Relaxed structures: CdTe

In CdTe, one Te atom in 12 was replaced by As, Br or Sb. All runs used one cell of 24 atoms, in which the atoms and the lattice relaxed.

CdTe (P3121), relaxed in PBE (VASP):
{"group": "P3_121", "cell": {"a": 4.614, "c": 10.507}, "sites": [["Cd", "3a", 0, 0.5058, "2/3"], ["Te", "3b", 0, 0.5025, "1/6"]]}

As substituting for Te in CdTe (P3121), 1 in 12, relaxed in PBE (VASP):
24
Lattice="9.2547 0 0 -4.6273 7.9736 -0.0009 0 -0.0012 10.2936" pbc="T T T"
Cd 5.78 2.021 0.017
Cd 3.461 5.932 0.017
Te -1.128 1.983 1.701
Te 3.425 2.013 1.685
Te -3.431 5.972 1.685
Te 1.122 6.003 1.7
Cd 2.332 0 3.431
Cd 6.956 0 3.431
Cd 0.017 3.987 3.437
Cd 4.644 3.985 3.425
Te 1.196 2 5.177
Te 5.749 1.97 5.162
Te -1.202 5.96 5.177
Te 3.499 5.99 5.16
Cd -1.166 2.04 6.844
Cd 1.152 5.952 6.845
Cd 3.508 1.773 7.015
Cd -3.527 6.23 7.009
Te 4.635 3.988 8.55
As 2.319 -0.001 8.578
Te 6.945 -0.001 8.578
Te 0.007 3.984 8.605
Cd 1.1 1.742 10.146
Cd -1.119 6.199 10.141

Br substituting for Te in CdTe (P3121), 1 in 12, relaxed in PBE (VASP):
24
Lattice="9.2868 0 0 -4.6434 7.9552 -0.0013 0 -0.0017 10.5967" pbc="T T T"
Cd 5.842 1.947 0.027
Cd 3.43 5.985 0.026
Cd 1.218 2.18 0.067
Cd -1.232 5.736 0.077
Te 3.512 1.945 1.738
Te 5.768 6.025 1.739
Te -1.138 2.001 1.784
Te 1.133 5.964 1.786
Cd 2.344 -0.001 3.532
Cd 6.981 -0.001 3.532
Cd 4.662 3.979 3.477
Cd 0.018 3.975 3.587
Te 1.124 1.929 5.324
Te 5.776 1.99 5.277
Te -1.131 6.009 5.325
Te 3.505 5.953 5.28
Cd 8.073 1.969 7.037
Cd 3.411 2.218 6.986
Cd 5.861 5.774 6.996
Cd 1.199 6.007 7.036
Br 2.313 -0.001 8.831
Te 6.971 -0.001 8.831
Te 0.005 3.976 8.765
Te 4.649 3.976 8.895

Sb substituting for Te in CdTe (P3121), 1 in 12, relaxed in PBE (VASP):
24
Lattice="9.2929 0 0 -4.6465 8.0391 -0.0013 0 -0.0019 10.3472" pbc="T T T"
Cd 5.784 2.009 0.003
Cd 3.489 5.999 0.003
Te 3.447 2.015 1.706
Te 8.116 2.031 1.737
Te -3.455 6.036 1.704
Te 1.169 6.021 1.737
Cd 2.341 -0.001 3.449
Cd 6.991 -0.001 3.449
Cd 4.664 4.019 3.411
Cd 0.017 4.019 3.486
Te 1.192 2.002 5.193
Te 5.816 2.017 5.16
Te -1.2 6.023 5.191
Te 3.47 6.007 5.16
Cd -1.158 2.039 6.894
Cd 1.138 6.029 6.894
Cd 3.56 1.897 6.961
Cd 5.715 6.169 6.96
Sb 2.333 -0.002 8.623
Te 6.976 -0.002 8.623
Te 0.008 4.018 8.628
Te 4.655 4.018 8.616
Cd 1.068 1.867 10.284
Cd -1.086 6.139 10.283
